Relaxed structures: SnSi4

Biaxial strain was applied to SnSi4 in the (10-10) plane. Positive strain is tensile. Indices refer to the conventional cell of the ordered crystal (R-3m). On the cubic axes of the simpler crystal in which Si and Sn aren't told apart, (10-10) is of the type {211}. The atoms and the rest of the lattice relaxed, so that the only stress is the imposed one.

SnSi4 (R-3m), -2.4% biaxial strain in the (10-10) plane, relaxed in PBE (VASP):
{"group": "C2/m", "cell": {"a": 7.076, "b": 3.933, "c": 16.324, "beta": 98.82}, "sites": [["Si", "4i", 0.025, 0, 0.0724], ["Si", "4i", 0.0781, 0.5, 0.7412], ["Si", "4i", 0.13, 0.5, 0.885], ["Si", "4i", 0.1727, 0, 0.5212], ["Sn", "4i", 0.2288, 0, 0.6807]]}

SnSi4 (R-3m), -1.2% biaxial strain in the (10-10) plane, relaxed in PBE (VASP):
{"group": "C2/m", "cell": {"a": 7.024, "b": 3.981, "c": 16.506, "beta": 98.39}, "sites": [["Si", "4i", 0.0244, 0, 0.0721], ["Si", "4i", 0.0794, 0.5, 0.7412], ["Si", "4i", 0.1288, 0.5, 0.8842], ["Si", "4i", 0.1734, 0, 0.5216], ["Sn", "4i", 0.2278, 0, 0.6806]]}

SnSi4 (R-3m), +1.2% biaxial strain in the (10-10) plane, relaxed in PBE (VASP):
{"group": "C2/m", "cell": {"a": 6.932, "b": 4.078, "c": 16.876, "beta": 97.63}, "sites": [["Si", "4i", 0.0234, 0, 0.0715], ["Si", "4i", 0.0817, 0.5, 0.7417], ["Si", "4i", 0.1273, 0.5, 0.8836], ["Si", "4i", 0.1745, 0, 0.5222], ["Sn", "4i", 0.226, 0, 0.6806]]}

SnSi4 (R-3m), +2.4% biaxial strain in the (10-10) plane, relaxed in PBE (VASP):
{"group": "C2/m", "cell": {"a": 6.884, "b": 4.126, "c": 17.06, "beta": 97.23}, "sites": [["Si", "4i", 0.0227, 0, 0.0712], ["Si", "4i", 0.0829, 0.5, 0.7421], ["Si", "4i", 0.1268, 0.5, 0.8835], ["Si", "4i", 0.1751, 0, 0.5224], ["Sn", "4i", 0.225, 0, 0.6806]]}

SnSi4 (R-3m), +2.4% biaxial strain in the (10-10) plane, other dimensions held, relaxed in PBE (VASP):
{"group": "C2/m", "cell": {"a": 6.977, "b": 4.126, "c": 17.086, "beta": 97.87}, "sites": [["Si", "4i", 0.0235, 0, 0.0713], ["Si", "4i", 0.0818, 0.5, 0.7417], ["Si", "4i", 0.1268, 0.5, 0.8834], ["Si", "4i", 0.1748, 0, 0.5224], ["Sn", "4i", 0.2254, 0, 0.681]]}
